Relaxed structures: Pd6SiGe2

In Pd6SiGe2, every Pd atom was replaced by Ni or Pt. Each began in the structure of Pd6SiGe2, and the atoms and the lattice relaxed within its symmetry.

Ni6SiGe2 (P-6), held on the lattice of Pd6SiGe2, relaxed in PBEsol (Quantum ESPRESSO):
{"group": "P-6", "cell": {"a": 6.607, "c": 3.452}, "sites": [["Ge", "1b", 0, 0, 0.5], ["Ge", "1c", "1/3", "2/3", 0], ["Ni", "3j", 0.0006, 0.2738, 0], ["Ni", "3k", 0.4287, 0.3592, 0.5], ["Si", "1e", "2/3", "1/3", 0]]}
